Tetragonal Ca2IrO4 from first principles

Ca2IrO4 was derived from Ba2IrO4 (P4/mmm) by replacing Ba by Ca.

Structure relaxed by r2SCAN in the program VASP. Relaxed separately: PBEsol (VASP) and the machine-learned potential SevenNet-0.

Computing times, on virtual CPUs of a shared Intel Xeon server
Method | k-points | One run
r2SCAN (VASP) | 6×6×6 | not given
r2SCAN (GPAW) | 6×6×6 | 12 min on 8 CPUs
PBEsol (VASP) | 6×6×6 | not given
SevenNet-0 | n/a | under 1 s on 1 CPU
One run is the wall time to compute the 14-atom cell from scratch, at fixed geometry with those k-points, plus any analysis of its bands, orbitals and charges, which differs between methods.

A machine-learned potential finds that this structure, once disturbed, distorts and gains at least 73 meV per atom. The density of states is a broadened average over interpolated bands, and can be 20% or more from the value at the Fermi level itself. A review of the runs doubts the band gap, density of states, formation energy and volume per atom from r2SCAN (VASP), as a missing or small moment may come from starting with too little spin, or none.

The crystal is tetragonal (P4/mmm). Its 14-atom cell in fractional coordinates:
a, b, c = 6.373, 6.373, 6.373 Å; α, β, γ = 77.2°, 56.16°, 102.8°
O 0.7583 0.7583 0
O 0.2417 0.2417 0
O 0.5 0.7583 0.7417
O 0.5 0.2417 0.2583
O 0.2583 0.7583 0.5
O 0.7417 0.2417 0.5
O 0 0.7583 0.2417
O 0 0.2417 0.7583
Ca 0.5 0.5 0.5
Ca 0.5 0 0
Ca 0 0.5 0
Ca 0 0 0.5
Ir 0 0 0
Ir 0.5 0 0.5

Property | r2SCAN | PBEsol | SevenNet-0
Formation energy (eV/atom) | −2.038 | −1.948 | −1.891
Volume per atom (Å³) | 13.55 | 13.25 | 14.39
Bulk modulus (GPa) | n/a | n/a | 68
Density of states within 0.4 eV of E_F (states/eV per atom) | 0.72 | 0.70 | n/a

It has no band gap in r2SCAN, and the states at the Fermi level are mainly Ir d and O p.

At 0 K, SevenNet-0 finds it unstable, with imaginary vibration at the zone centre (down to 57i cm⁻¹).